Crystal record: Mo4Ir (I4/m)

Mo4Ir was derived from Mo4Al (I4/m) by replacing Al by Ir.

Our DFT code relaxed the cell in r2SCAN, with our DFT code's soft PAW datasets, plane waves to 500 eV, Gaussian smearing of 0.1 eV. A copy was also relaxed with the hybrid HSE06 (our DFT code) and PBEsol (our DFT code).

Computing times, on virtual CPUs of a shared AMD EPYC server
Method | k-points | One run
r2SCAN (our DFT code) | 13×13×13 | 82 s on 1 CPU
PBEsol (our DFT code) | 13×13×13 | 54 s on 1 CPU
rSCAN (GPAW) | 13×13×13 | not given
MS1 (VASP) | 13×13×13 | not given
HSE06 (our DFT code) | 11×11×11 | 32 s on 12 CPUs
RPA@r2SCAN (VASP) | n/a | not given
One run is the wall time to compute the 5-atom cell from scratch, at fixed geometry with those k-points, plus any analysis of its bands, orbitals and charges, which differs between methods. The RPA's time for a cell covers about twenty starts of its program, on the primitive cell and several k-meshes, which count as one run.

A machine-learned potential finds that this structure, once disturbed, distorts and gains at least 25 meV per atom. HSE06 tends to make a metal's bands too wide and its moments too large, so a GGA is often nearer to measurement. The density of states is a broadened average over interpolated bands, and can be 20% or more from the value at the Fermi level itself.

The crystal is tetragonal (I4/m). Its primitive cell in extended XYZ format, in Å:
5
Lattice="-3.468 3.468 1.6 3.468 -3.468 1.6 3.468 3.468 -1.6" pbc="T T T"
Ir 0 0 0
Mo 2.701 1.338 0
Mo 0.767 2.13 1.6
Mo 1.338 4.235 0
Mo 2.13 -0.767 1.6

Property | Method and value
Formation energy (eV/atom) | r2SCAN gives 0.061, HSE06 gives 0.079, PBEsol gives 0.067
Volume per atom (Å³) | r2SCAN gives 15.40, HSE06 gives 15.16, PBEsol gives 15.12
Bulk modulus (GPa) | r2SCAN gives 285, HSE06 gives 301, PBEsol gives 292
Density of states at E_F (states/eV per atom) | r2SCAN gives 1.06, HSE06 gives 0.75, PBEsol gives 1.11
Shear modulus (GPa) | r2SCAN gives 85, HSE06 gives 107, PBEsol gives 85
Debye temperature from elasticity (K) | r2SCAN gives 352, HSE06 gives 393, PBEsol gives 351

It has no band gap in r2SCAN, and the states at the Fermi level are mainly Mo d and Ir d. It has none in HSE06 either.

At 0 K, PBEsol finds no imaginary vibration at the zone centre, though the machine-learned potential PET-OMat-S finds it unstable, with imaginary vibration in a supercell of 40 atoms (down to 124i cm⁻¹). In r2SCAN it is unstable against its elements. The RPA's numerical error is about 5 meV per atom in a crystal with a clear gap and 15 in one without, or at times three times that, so it doesn't resolve smaller differences. In RPA@r2SCAN (VASP), at the r2SCAN geometry, this crystal's formation energy from the elements is 0.063 eV/atom.